HgMn3S2Te2 (Cm)

HgMn3S2Te2 was derived from CdZn3S2Te2 (R3m; itself made from ZnTe by substitution) by replacing Cd by Hg, then replacing Zn by Mn.

Our DFT code relaxed the cell in PBEsol, with our DFT code's soft PAW datasets, plane waves to 420 eV, Gaussian smearing of 0.1 eV. A copy was also relaxed with the hybrid HSE06 (our DFT code).

Computing times, on virtual CPUs of a shared AMD EPYC server
Method | k-points | One run
PBEsol (our DFT code) | 7×4×7 | 2.7 min on 4 CPUs
TASK (VASP) | 7×4×7 | not given
r2SCAN (our DFT code) | 7×4×7 | 1.7 min on 6 CPUs
HSE06 (our DFT code) | 7×4×7 | 4 min on 16 CPUs
HISS (our DFT code) | 7×4×7 | 3.9 min on 16 CPUs
One run is the wall time to compute the 16-atom cell from scratch, at fixed geometry with those k-points, plus any analysis of its bands, orbitals and charges, which differs between methods.

Spin-orbit coupling is left out of the properties listed below, though the crystal holds Hg and Te. The formation energy's elemental references include antiferromagnetic fcc Mn and the S8 molecule. Bulk HgMn3S2Te2 was computed with one antiparallel order, which can lower its symmetry. At its relaxed geometry under PBEsol, the parallel order ends about 320 meV per magnetic atom higher, and no other order was tried.

data_HgMn3S2Te2
_symmetry_space_group_name_H-M 'Cm'
_symmetry_Int_Tables_number 8
_cell_length_a 26.735
_cell_length_b 4.134
_cell_length_c 7.064
_cell_angle_alpha 90
_cell_angle_beta 93.06
_cell_angle_gamma 90
loop_
_atom_site_label
_atom_site_fract_x
_atom_site_fract_y
_atom_site_fract_z
S1 0.2733 0 0.1067
S2 0.6701 0 0.2329
Mn1 0.2884 0 0.448
Mn2 0.1856 0 0.0743
Mn3 0.5857 0 0.1662
Hg1 0.9404 0 0.3113
Te1 0.3877 0 0.4652
Te2 0.043 0 0.3222
S3 0.773 0 0.6066
S4 0.17 0 0.7331
Mn4 0.7884 0 0.9478
Mn5 0.6854 0 0.5743
Mn6 0.0858 0 0.6632
Hg2 0.4414 0 0.8123
Te3 0.8878 0 0.9629
Te4 0.5439 0 0.823

At 0 K, PBEsol finds a vibration that is very soft or unstable, though r2SCAN in our DFT code finds no imaginary vibration at the zone centre. The machine-learned potential PET-OMat-S relaxes the crystal into a higher symmetry, or very nearly so.

Property | PBEsol | HSE06
Band gap (eV) | 0.13 | 1.06
Formation energy (eV/atom) | −0.222 | −0.780
Volume per atom (Å³) | 24.36 | 27.59
Harmonic-mean electron mass (m_e) | n/a | 0.198

The PBEsol gap is so narrow that the bands may be crossed or inverted. The hybrid HISS in our DFT code disagrees on the band gap, giving 1.34 eV.